Relaxed structures: CaPdAgSi2

In CaPdAgSi2, every Si atom was replaced by Sn or Pb. Each began in the structure of CaPdAgSi2, and the atoms and the lattice relaxed within its symmetry.

CaPdAgSi2 (I-4m2), relaxed in PBEsol (VASP):
{"group": "I-4m2", "cell": {"a": 4.21, "c": 10.015}, "sites": [["Ag", "2d", 0, 0.5, 0.75], ["Ca", "2a", 0, 0, 0], ["Pd", "2c", 0, 0.5, 0.25], ["Si", "4e", 0, 0, 0.3839]]}

CaPdAgSi2 (I-4m2), relaxed in WC (Quantum ESPRESSO):
{"group": "I-4m2", "cell": {"a": 4.22, "c": 10.03}, "sites": [["Ag", "2d", 0, 0.5, 0.75], ["Ca", "2a", 0, 0, 0], ["Pd", "2c", 0, 0.5, 0.25], ["Si", "4e", 0, 0, 0.3838]]}

CaPdAgSi2 (I-4m2), relaxed in rMS-RPBEl (VASP):
{"group": "I-4m2", "cell": {"a": 4.273, "c": 10.022}, "sites": [["Ag", "2d", 0, 0.5, 0.75], ["Ca", "2a", 0, 0, 0], ["Pd", "2c", 0, 0.5, 0.25], ["Si", "4e", 0, 0, 0.3828]]}

CaPdAgSi2 (I-4m2), relaxed in LAK (VASP):
{"group": "I-4m2", "cell": {"a": 4.281, "c": 10.253}, "sites": [["Ag", "2d", 0, 0.5, 0.75], ["Ca", "2a", 0, 0, 0], ["Pd", "2c", 0, 0.5, 0.25], ["Si", "4e", 0, 0, 0.3885]]}

CaPdAgSn2 (I-4m2), relaxed in PBEsol (VASP):
{"group": "I-4m2", "cell": {"a": 4.543, "c": 11.169}, "sites": [["Ag", "2d", 0, 0.5, 0.75], ["Ca", "2a", 0, 0, 0], ["Pd", "2c", 0, 0.5, 0.25], ["Sn", "4e", 0, 0, 0.3753]]}

CaPdAgSn2 (I-4m2), relaxed in rMS-RPBEl (VASP):
{"group": "I-4m2", "cell": {"a": 4.662, "c": 11.02}, "sites": [["Ag", "2d", 0, 0.5, 0.75], ["Ca", "2a", 0, 0, 0], ["Pd", "2c", 0, 0.5, 0.25], ["Sn", "4e", 0, 0, 0.3714]]}

CaPdAgSn2 (I-4m2), relaxed in LAK (VASP):
{"group": "I-4m2", "cell": {"a": 4.621, "c": 11.734}, "sites": [["Ag", "2d", 0, 0.5, 0.75], ["Ca", "2a", 0, 0, 0], ["Pd", "2c", 0, 0.5, 0.25], ["Sn", "4e", 0, 0, 0.3789]]}

CaPdAgPb2 (I-4m2), unstable to distortion according to a learned potential, relaxed in PBEsol (VASP):
{"group": "I-4m2", "cell": {"a": 4.669, "c": 11.521}, "sites": [["Ag", "2d", 0, 0.5, 0.75], ["Ca", "2a", 0, 0, 0], ["Pb", "4e", 0, 0, 0.3728], ["Pd", "2c", 0, 0.5, 0.25]]}

CaPdAgPb2 (I-4m2), unstable to distortion according to a learned potential, relaxed in WC (Quantum ESPRESSO):
{"group": "I-4m2", "cell": {"a": 4.674, "c": 11.497}, "sites": [["Ag", "2d", 0, 0.5, 0.75], ["Ca", "2a", 0, 0, 0], ["Pb", "4e", 0, 0, 0.3728], ["Pd", "2c", 0, 0.5, 0.25]]}

CaPdAgPb2 (I-4m2), unstable to distortion according to a learned potential, relaxed in rMS-RPBEl (VASP):
{"group": "I-4m2", "cell": {"a": 4.816, "c": 11.286}, "sites": [["Ag", "2d", 0, 0.5, 0.75], ["Ca", "2a", 0, 0, 0], ["Pb", "4e", 0, 0, 0.3686], ["Pd", "2c", 0, 0.5, 0.25]]}

CaPdAgPb2 (I-4m2), unstable to distortion according to a learned potential, relaxed in LAK (VASP):
{"group": "I-4m2", "cell": {"a": 4.713, "c": 12.498}, "sites": [["Ag", "2d", 0, 0.5, 0.75], ["Ca", "2a", 0, 0, 0], ["Pb", "4e", 0, 0, 0.3777], ["Pd", "2c", 0, 0.5, 0.25]]}
